Hexagonal Zr3IrPdIn3 from first principles

Zr3IrPdIn3 was derived from Ti3IrPdIn3 (P-6) by replacing Ti by Zr.

Structure relaxed by r2SCAN in the program VASP. Relaxed separately: PBEsol (VASP) and the machine-learned potential SevenNet-l3i5.

Computing times, on virtual CPUs of a shared Intel Xeon server
Method | k-points | One run
r2SCAN (VASP) | 6×6×13 | not given
PBEsol (VASP) | 6×6×13 | not given
MS-B86bl (VASP) | 6×6×13 | not given
SevenNet-l3i5 | n/a | under 1 s on 1 CPU
PBEsol+DMFT (w2dynamics) | 10×6×6 | 8.5 min on 8 CPUs
One run is the wall time to compute the 8-atom cell from scratch, at fixed geometry with those k-points, plus any analysis of its bands, orbitals and charges, which differs between methods. DMFT's k-points and times are for primitive cells, which can have fewer atoms, and one run covers its bands and all the iterations of its loop.

A machine-learned potential finds that this structure, once disturbed, distorts and gains at least 7 meV per atom. The density of states is a broadened average over interpolated bands, and can be 20% or more from the value at the Fermi level itself.

data_Zr3IrPdIn3
_symmetry_space_group_name_H-M 'P-6'
_symmetry_Int_Tables_number 174
_cell_length_a 7.463
_cell_length_b 7.463
_cell_length_c 3.391
_cell_angle_alpha 90
_cell_angle_beta 90
_cell_angle_gamma 120
loop_
_atom_site_label
_atom_site_fract_x
_atom_site_fract_y
_atom_site_fract_z
Zr1 0.3466 0.2546 0
Pd1 0 0 0.5
In1 0.1037 0.4296 0.5
Ir1 0.6667 0.3333 0.5

Formation energy (eV/atom): r2SCAN gives −0.694, PBEsol gives −0.627, SevenNet-l3i5 gives −0.587
Volume per atom (Å³): r2SCAN gives 20.45, PBEsol gives 19.92, SevenNet-l3i5 gives 20.93
Bulk modulus (GPa): SevenNet-l3i5 gives 113
Density of states at E_F (states/eV per atom): r2SCAN gives 0.40, PBEsol gives 0.45

It has no band gap in r2SCAN. Dynamical mean-field theory (PBEsol+DMFT in w2dynamics; U = 5.1 eV and J = 0.7 eV on Pd d) describes the paramagnet at 600 K. Such results depend on U and J. The paramagnet is a Fermi liquid. It has a mass enhancement of 1.0 and no large unscreened d moment.

At 0 K, SevenNet-l3i5 finds it unstable, with imaginary vibration in a supercell of 32 atoms (down to 50i cm⁻¹).